Relaxed structures: PbSiGe2

One point defect at a time was put into PbSiGe2: Ge vacancy (site 3 of 4); Pb vacancy (site 2 of 2); H interstitial. The perfect cell has 32 atoms. Its lattice was held, and the atoms relaxed.

PbSiGe2 (P1), relaxed in r2SCAN:
32
Lattice="-6.912 -6.2384 -0.0224 -5.6781 2.0795 -7.2389 8.1459 -2.0795 -7.1942" pbc="T T T"
Si -4.408 -6.238 -14.38
Ge -3.679 -4.159 -13.263
Si -1.317 -4.159 -12.724
Ge -0.826 -2.079 -11.503
Pb -5.091 -4.159 -10.914
Pb 1.821 -2.079 -10.892
Ge -4.57 -6.238 -9.303
Ge 2.342 -4.159 -9.28
Ge -4.57 -2.079 -9.303
Pb -1.886 -6.239 -8.986
Pb -8.798 -4.16 -9.008
Pb -1.886 -2.08 -8.986
Ge -1.123 -4.16 -7.454
Ge -8.035 -2.08 -7.476
Ge -1.123 -0.001 -7.454
Ge 5.789 -2.08 -7.431
Si -5.642 -6.238 -7.164
Si -5.642 -2.079 -7.164
Si 1.27 -4.159 -7.141
Ge -4.913 -4.159 -6.046
Ge 1.999 -2.079 -6.024
Ge -4.913 0 -6.046
Si -2.551 -4.159 -5.507
Si 4.361 -2.079 -5.485
Si -2.551 0 -5.507
Ge -2.06 -6.238 -4.287
Ge -8.972 -4.159 -4.309
Ge -2.06 -2.079 -4.287
Pb -6.325 -4.159 -3.697
Pb 0.587 -2.079 -3.675
Ge -5.804 -6.238 -2.086
Pb -3.12 -2.08 -1.769

A neutral Ge vacancy (site 3 of 4) in PbSiGe2 (P1), 32-atom cell, relaxed in r2SCAN:
31
Lattice="-6.912 -6.2384 -0.0224 -5.6781 2.0795 -7.2389 8.1459 -2.0795 -7.1942" pbc="T T T"
Si -4.417 -6.248 -14.416
Ge -3.729 -4.166 -13.276
Si -1.358 -4.168 -12.87
Ge -0.823 -2.14 -11.61
Pb -5.179 -4.163 -10.946
Pb 1.84 -2.117 -10.904
Ge -4.583 -2.08 -9.351
Ge -4.599 -6.238 -9.322
Ge 2.456 -4.173 -9.26
Pb -1.906 -6.285 -9.036
Pb -1.871 -2.025 -9.049
Pb -8.651 -3.687 -8.708
Ge -1.154 -4.152 -7.479
Ge 5.775 -2.176 -7.456
Ge -1.133 0.096 -7.466
Si -5.642 -6.23 -7.156
Si 1.252 -4.165 -7.184
Si -5.622 -2.094 -7.225
Ge -4.922 -0.02 -6.087
Ge -4.937 -4.136 -6.034
Ge 1.994 -2.091 -6.04
Si -2.542 -4.143 -5.489
Si 4.362 -2.073 -5.484
Si -2.547 -0.022 -5.499
Ge -9.002 -4.121 -4.391
Ge -2.185 -6.219 -4.201
Ge -2.108 -2.082 -4.199
Pb -6.365 -4.164 -3.668
Pb 0.593 -2.037 -3.688
Ge -5.67 -6.226 -2.06
Pb -2.994 -2.509 -1.523

A neutral Ge vacancy (site 3 of 4) in PbSiGe2 (P1), 32-atom cell, relaxed in PBE (doubtful: it relaxed to a cell whose proportions differ from the given one's by over 8%):
31
Lattice="-7.0105 -6.2976 -0.0327 -5.7694 2.0992 -7.3717 8.2517 -2.0992 -7.3063" pbc="T T T"
Si -4.5 -6.302 -14.667
Ge -3.792 -4.203 -13.511
Si -1.381 -4.208 -13.149
Ge -0.854 -2.166 -11.835
Pb -5.289 -4.198 -11.153
Pb 1.847 -2.139 -11.1
Ge -4.686 -6.293 -9.475
Ge -4.667 -2.097 -9.503
Ge 2.497 -4.21 -9.398
Pb -1.947 -6.333 -9.211
Pb -1.91 -2.056 -9.224
Pb -8.768 -3.719 -8.831
Ge -1.175 -4.192 -7.597
Ge 5.851 -2.174 -7.569
Ge -1.152 0.07 -7.586
Si -5.739 -2.113 -7.362
Si -5.731 -6.291 -7.278
Si 1.263 -4.207 -7.306
Ge -4.996 -0.022 -6.212
Ge -5.015 -4.17 -6.149
Ge 2.023 -2.114 -6.145
Si -2.591 -4.18 -5.588
Si 4.419 -2.085 -5.577
Si -2.592 -0.029 -5.604
Ge -9.139 -4.154 -4.505
Ge -2.251 -6.274 -4.267
Ge -2.171 -2.104 -4.262
Pb 0.58 -2.052 -3.765
Pb -6.461 -4.207 -3.742
Ge -5.737 -6.293 -2.084
Pb -3.015 -2.543 -1.511

A neutral Pb vacancy (site 2 of 2) in PbSiGe2 (P1), 32-atom cell, relaxed in r2SCAN:
31
Lattice="-6.912 -6.2384 -0.0224 -5.6781 2.0795 -7.2389 8.1459 -2.0795 -7.1942" pbc="T T T"
Si -4.455 -6.169 -14.363
Ge -3.645 -4.132 -13.233
Si -1.276 -4.169 -12.702
Ge -0.792 -2.058 -11.537
Ge -1.059 -6.244 -11.32
Pb -5.092 -4.304 -10.882
Pb 1.866 -1.928 -10.823
Ge 2.332 -4.137 -9.274
Ge -4.559 -2.139 -9.316
Ge -3.969 -6.207 -9.229
Pb -8.818 -4.164 -8.964
Pb -1.849 -2.379 -8.979
Ge -1.2 -4.769 -7.522
Ge -8.043 -1.973 -7.501
Ge 5.733 -1.485 -7.491
Ge -1.073 -0.118 -7.52
Si -5.55 -6.258 -7.281
Si 1.211 -4.215 -7.154
Si -5.643 -2.076 -7.17
Ge -4.967 -4.196 -6.032
Ge 1.953 -2.092 -6.047
Ge -4.94 0.013 -6.047
Si -2.572 -4.222 -5.525
Si 4.34 -2.045 -5.52
Si -2.535 0.037 -5.544
Ge -2.093 -2.08 -4.343
Ge -2.113 -6.261 -4.24
Pb -6.484 -4.134 -3.695
Pb 0.566 -2.082 -3.674
Ge -5.832 -6.202 -2.064
Pb -3.104 -1.786 -1.757

A neutral Pb vacancy (site 2 of 2) in PbSiGe2 (P1), 32-atom cell, relaxed in PBE (doubtful: it relaxed to a cell whose proportions differ from the given one's by over 8%):
31
Lattice="-7.0105 -6.2976 -0.0327 -5.7694 2.0992 -7.3717 8.2517 -2.0992 -7.3063" pbc="T T T"
Si -4.548 -6.225 -14.619
Ge -3.707 -4.172 -13.478
Si -1.307 -4.215 -12.933
Ge -0.817 -2.08 -11.752
Ge -1.134 -6.301 -11.499
Pb -5.177 -4.389 -11.083
Pb 1.884 -1.91 -11.005
Ge -4.637 -2.177 -9.469
Ge 2.347 -4.175 -9.412
Ge -3.959 -6.262 -9.32
Pb -8.95 -4.206 -9.136
Pb -1.878 -2.402 -9.141
Ge -1.236 -4.825 -7.655
Ge -8.159 -1.989 -7.639
Ge 5.796 -1.485 -7.613
Ge -1.094 -0.124 -7.64
Si -5.645 -6.321 -7.413
Si 1.204 -4.253 -7.269
Si -5.73 -2.102 -7.296
Ge -5.011 0.019 -6.167
Ge -5.043 -4.241 -6.144
Ge 1.972 -2.113 -6.149
Si -2.579 0.048 -5.652
Si -2.619 -4.26 -5.636
Si 4.389 -2.071 -5.622
Ge -2.143 -2.094 -4.436
Ge -2.15 -6.325 -4.333
Pb -6.616 -4.161 -3.791
Pb 0.558 -2.104 -3.736
Ge -5.918 -6.241 -2.097
Pb -3.146 -1.802 -1.793

A neutral H interstitial in PbSiGe2 (P1), 32-atom cell, relaxed in r2SCAN:
33
Lattice="-6.912 -6.2384 -0.0224 -5.6781 2.0795 -7.2389 8.1459 -2.0795 -7.1942" pbc="T T T"
Ge -3.646 -4.214 -13.257
Si -1.275 -4.171 -12.818
Ge -0.79 -2.154 -11.517
Pb -5.058 -4.191 -10.905
Pb 1.858 -2.151 -10.894
H -1.553 -6.282 -10.445
Ge -4.635 -6.293 -9.294
Ge 2.342 -4.209 -9.259
Ge -4.542 -2.13 -9.287
Pb -8.77 -4.214 -9.014
Pb -1.858 -2.143 -9.023
Pb -2.066 -6.285 -8.482
Ge -7.991 -2.111 -7.538
Ge -1.096 -0.075 -7.496
Ge -1.073 -4.095 -7.354
Ge 5.844 -2.239 -7.34
Si -5.618 -2.136 -7.16
Si 1.314 -4.209 -7.106
Si 1.273 -0.058 -7.113
Si -5.592 2.025 -7.149
Ge -4.886 -0.062 -6.057
Ge -4.898 -4.212 -6.034
Ge 2.032 -2.129 -6.006
Si -2.526 -0.097 -5.591
Si -2.544 -4.198 -5.464
Si 4.383 -2.139 -5.441
Ge -8.83 -4.213 -4.593
Ge -2.032 -6.29 -4.283
Ge -2.047 -2.111 -4.291
Pb -6.274 -4.223 -3.668
Pb 0.599 -2.145 -3.669
Ge -5.781 -6.318 -2.078
Pb -3.114 -2.116 -1.797

A neutral H interstitial in PbSiGe2 (P1), 32-atom cell, relaxed in PBE (doubtful: it relaxed to a cell whose proportions differ from the given one's by over 8%):
33
Lattice="-7.0105 -6.2976 -0.0327 -5.7694 2.0992 -7.3717 8.2517 -2.0992 -7.3063" pbc="T T T"
Ge -3.713 -4.254 -13.49
Si -1.317 -4.213 -13.041
Ge -0.815 -2.171 -11.726
Pb -5.152 -4.225 -11.106
Pb 1.869 -2.18 -11.085
H -1.577 -6.345 -10.606
Ge -4.73 -6.355 -9.459
Ge 2.359 -4.253 -9.403
Ge -4.628 -2.148 -9.44
Pb -8.91 -4.251 -9.184
Pb -1.904 -2.153 -9.191
Pb -2.13 -6.34 -8.618
Ge -8.112 -2.13 -7.666
Ge -1.116 -0.072 -7.617
Ge -1.093 -4.118 -7.483
Ge 5.922 -2.266 -7.46
Si -5.711 -2.156 -7.287
Si -5.682 2.044 -7.277
Si 1.322 -4.25 -7.224
Si 1.282 -0.06 -7.233
Ge -4.97 -4.253 -6.151
Ge -4.958 -0.062 -6.171
Ge 2.06 -2.15 -6.112
Si -2.572 -0.094 -5.692
Si -2.589 -4.24 -5.575
Si 4.438 -2.158 -5.541
Ge -8.957 -4.253 -4.673
Ge -2.071 -6.348 -4.366
Ge -2.079 -2.134 -4.378
Pb -6.358 -4.269 -3.745
Pb 0.604 -2.167 -3.739
Ge -5.868 -6.385 -2.109
Pb -3.164 -2.141 -1.841
